Relaxed structures: SiO2

In SiO2, a fraction x of the Si atoms was replaced by Ge. Every composition used one cell of 24 atoms with 8 of these sites, and the atoms and the lattice relaxed.

SiO2 (C2/c), relaxed in r2SCAN (VASP):
{"group": "C2/c", "cell": {"a": 7.149, "b": 12.403, "c": 7.137, "beta": 119.53}, "sites": [["O", "4d", 0.25, 0.25, 0.5], ["O", "4e", 0, 0.3659, 0.75], ["O", "8f", 0.0758, 0.1261, 0.0603], ["O", "8f", 0.2092, 0.4618, 0.4771], ["O", "8f", 0.2341, 0.3537, 0.1722], ["Si", "8f", 0.1824, 0.1415, 0.5724], ["Si", "8f", 0.2158, 0.4079, 0.9589]]}

Si5Ge3O16 (P1), relaxed in r2SCAN (VASP):
24
Lattice="3.6012 -6.3268 0.0433 3.6575 6.3595 -0.0222 -3.5552 -0.0489 6.3033" pbc="T T T"
O 2.059 0.456 0.237
Si 1.858 -1.155 0.261
O 3.947 4.819 0.367
Ge 1.031 1.837 0.515
O 4.753 1.722 1.154
O 2.656 -1.793 1.516
O 0.718 2.014 2.219
O 1.627 4.835 2.502
Si 4.446 1.733 2.739
Ge 3.54 -1.169 2.869
O 3.363 0.559 3.078
O 0.175 -3.21 3.164
O 0.43 -0.413 3.266
Si 0.142 1.181 3.48
O 2.14 -4.914 3.617
Ge -0.648 -1.761 3.553
O 3.008 -2.006 4.285
O 0.875 1.68 4.832
O -1.102 -1.858 5.22
O -0.36 -4.767 5.915
Si 2.642 -1.808 5.853
O 1.681 -0.515 6.044
Si 1.759 1.105 6.06
O 1.896 -3.134 6.332

Si5Ge3O16 (P1), relaxed in PBEsol (Quantum ESPRESSO):
24
Lattice="3.6147 -6.343 0.0402 3.6654 6.3724 -0.0206 -3.5671 -0.045 6.3139" pbc="T T T"
O 2.083 0.464 0.23
Si 1.862 -1.152 0.266
O 3.95 4.845 0.387
Ge 1.031 1.835 0.514
O 4.778 1.739 1.151
O 2.663 -1.802 1.523
O 0.714 2.023 2.221
O 1.631 4.849 2.492
Si 4.459 1.738 2.742
Ge 3.555 -1.165 2.875
O 3.36 0.567 3.077
O 0.178 -3.212 3.17
O 0.436 -0.423 3.275
Si 0.137 1.177 3.485
O 2.142 -4.932 3.633
Ge -0.661 -1.764 3.564
O 3.026 -2.018 4.291
O 0.878 1.693 4.836
O -1.116 -1.88 5.235
O -0.351 -4.784 5.9
Si 2.65 -1.807 5.863
O 1.669 -0.52 6.053
Si 1.767 1.106 6.065
O 1.905 -3.143 6.342

Si3Ge5O16 (P1), relaxed in r2SCAN (VASP):
24
Lattice="3.6465 -6.4494 0.0499 3.697 6.4787 -0.013 -3.5835 -0.0458 6.343" pbc="T T T"
O 5.469 -3.215 0.069
Si 1.894 -1.155 0.281
O 2.106 0.456 0.287
Ge 1.029 1.808 0.515
O 4.023 4.963 0.503
O 4.841 1.874 1.08
O 2.755 -1.826 1.479
O 0.657 2.001 2.206
O 1.675 4.977 2.495
Ge 4.509 1.773 2.78
Ge 3.614 -1.211 2.855
O 3.336 0.507 3.09
O 0.177 -3.198 3.287
O 0.448 -0.418 3.33
Si 0.172 1.183 3.514
Ge -0.668 -1.741 3.584
O 2.217 -5.059 3.764
O 3.093 -2.114 4.241
O 0.971 1.722 4.812
O -1.207 -1.835 5.228
O -0.315 -4.968 5.92
Ge 2.679 -1.834 5.914
O 1.606 -0.473 6.113
Si 1.807 1.142 6.071

Si3Ge5O16 (P1), relaxed in PBEsol (Quantum ESPRESSO):
24
Lattice="3.6518 -6.4599 0.0484 3.7001 6.4879 -0.0096 -3.5861 -0.0428 6.3455" pbc="T T T"
O 1.83 3.238 0.023
Si 1.893 -1.151 0.285
O 2.131 0.465 0.282
Ge 1.03 1.806 0.509
O 4.015 4.99 0.533
O 4.856 1.904 1.075
O 2.759 -1.835 1.482
O 0.649 2.01 2.204
O 1.68 4.987 2.479
Ge 4.516 1.777 2.779
Ge 3.621 -1.203 2.858
O 3.323 0.52 3.083
O 0.202 -3.197 3.317
O 0.462 -0.43 3.336
Si 0.169 1.175 3.513
Ge -0.675 -1.744 3.586
O 2.212 -5.087 3.776
O 3.109 -2.124 4.246
O 0.974 1.734 4.81
O -1.233 -1.855 5.23
O -0.303 -4.99 5.897
Ge 2.686 -1.826 5.92
O 1.587 -0.477 6.123
Si 1.813 1.143 6.072

SiGe3O8 (Cc), relaxed in r2SCAN (VASP):
{"group": "Cc", "cell": {"a": 7.355, "b": 13.007, "c": 7.302, "beta": 118.69}, "sites": [["Ge", "4a", 0.1778, 0.1395, 0.567], ["Ge", "4a", 0.2912, 0.0921, 0.052], ["Ge", "4a", 0.3157, 0.3642, 0.4278], ["O", "4a", 0.0123, 0.3593, 0.7631], ["O", "4a", 0.08, 0.1168, 0.0945], ["O", "4a", 0.1835, 0.467, 0.4649], ["O", "4a", 0.2233, 0.2537, 0.4799], ["O", "4a", 0.2569, 0.158, 0.8311], ["O", "4a", 0.2587, 0.3538, 0.1684], ["O", "4a", 0.3181, 0.0406, 0.5284], ["O", "4a", 0.4158, 0.3911, 0.9181], ["Si", "4a", 0.2167, 0.4096, 0.9547]]}

SiGe3O8 (Cc), relaxed in PBEsol (Quantum ESPRESSO):
{"group": "Cc", "cell": {"a": 7.361, "b": 13.021, "c": 7.305, "beta": 118.72}, "sites": [["Ge", "4a", 0.1778, 0.1393, 0.5676], ["Ge", "4a", 0.2909, 0.0915, 0.0519], ["Ge", "4a", 0.3166, 0.3642, 0.4283], ["O", "4a", 0.0122, 0.3589, 0.7633], ["O", "4a", 0.0811, 0.1163, 0.098], ["O", "4a", 0.1813, 0.4661, 0.4651], ["O", "4a", 0.2183, 0.2539, 0.4761], ["O", "4a", 0.2563, 0.1597, 0.832], ["O", "4a", 0.2616, 0.3529, 0.1688], ["O", "4a", 0.3209, 0.0413, 0.5287], ["O", "4a", 0.4159, 0.393, 0.9156], ["Si", "4a", 0.2171, 0.4104, 0.9547]]}

GeO2 (C2/c), relaxed in r2SCAN (VASP):
{"group": "C2/c", "cell": {"a": 7.392, "b": 13.162, "c": 7.365, "beta": 117.91}, "sites": [["Ge", "8f", 0.1822, 0.1378, 0.5682], ["Ge", "8f", 0.2127, 0.4094, 0.9524], ["O", "4d", 0.25, 0.25, 0.5], ["O", "4e", 0, 0.354, 0.75], ["O", "8f", 0.0758, 0.1091, 0.0912], ["O", "8f", 0.1743, 0.4597, 0.4668], ["O", "8f", 0.2442, 0.1549, 0.8255]]}

GeO2 (C2/c), relaxed in PBEsol (Quantum ESPRESSO):
{"group": "C2/c", "cell": {"a": 7.392, "b": 13.175, "c": 7.362, "beta": 117.96}, "sites": [["Ge", "8f", 0.1819, 0.1375, 0.5684], ["Ge", "8f", 0.2129, 0.41, 0.9523], ["O", "4d", 0.25, 0.25, 0.5], ["O", "4e", 0, 0.3533, 0.75], ["O", "8f", 0.0761, 0.1074, 0.0943], ["O", "8f", 0.1713, 0.459, 0.4663], ["O", "8f", 0.2425, 0.1565, 0.8261]]}
